Mn3Cu3CdAl5 (P4mm)

Mn3Cu3CdAl5 was modelled from Mn3Cu3ZnAl5 (P4mm; itself made from Al2MnCu by substitution) by replacing Zn by Cd.

We optimised the atoms and lattice with plane-wave PBEsol in VASP, keeping the symmetry. For comparison we relaxed it with the machine-learned potential MACE-MPA-0.

Computing times, on virtual CPUs of a shared server
Method | k-points | One run
PBEsol (VASP) | 11×11×2 | 3.6 min on 8 CPUs
MACE-MPA-0 | n/a | under 1 s on 1 CPU
One run is the wall time to compute the 12-atom cell from scratch, at fixed geometry with those k-points, plus any analysis of its bands, orbitals and charges, which differs between methods.

The density of states is a broadened average over interpolated bands, and can be 20% or more from the value at the Fermi level itself. The formation energy's elemental references include antiferromagnetic fcc Mn. The spins were started parallel, and another order may lie lower.

The crystal is tetragonal (P4mm). Its primitive cell in extended XYZ format, in Å:
12
Lattice="2.8076 0 0 0 0 -2.8076 0 20.1464 0" pbc="T T T"
Al 0 5.253 0
Al 0 11.756 0
Al 0 8.533 0
Al 0 18.234 0
Al 0 15.023 0
Mn 1.404 3.648 -1.404
Mn 1.404 10.153 -1.404
Mn 1.404 16.629 -1.404
Cu 1.404 19.814 -1.404
Cu 1.404 6.894 -1.404
Cu 1.404 13.389 -1.404
Cd 0 1.625 0

At 0 K, MACE-MPA-0 finds no imaginary vibration in a supercell of 48 atoms.

Property | Method and value
Formation energy (eV/atom) | PBEsol gives −0.170, MACE-MPA-0 gives −0.185
Spin moment per atom (μB) | PBEsol gives 0.55
Volume per atom (Å³) | PBEsol gives 13.23, MACE-MPA-0 gives 13.62
Bulk modulus (GPa) | MACE-MPA-0 gives 104
Density of states within 0.4 eV of E_F (states/eV per atom) | PBEsol gives 0.48

It has no band gap in PBEsol, and the states at the Fermi level are mainly Mn d.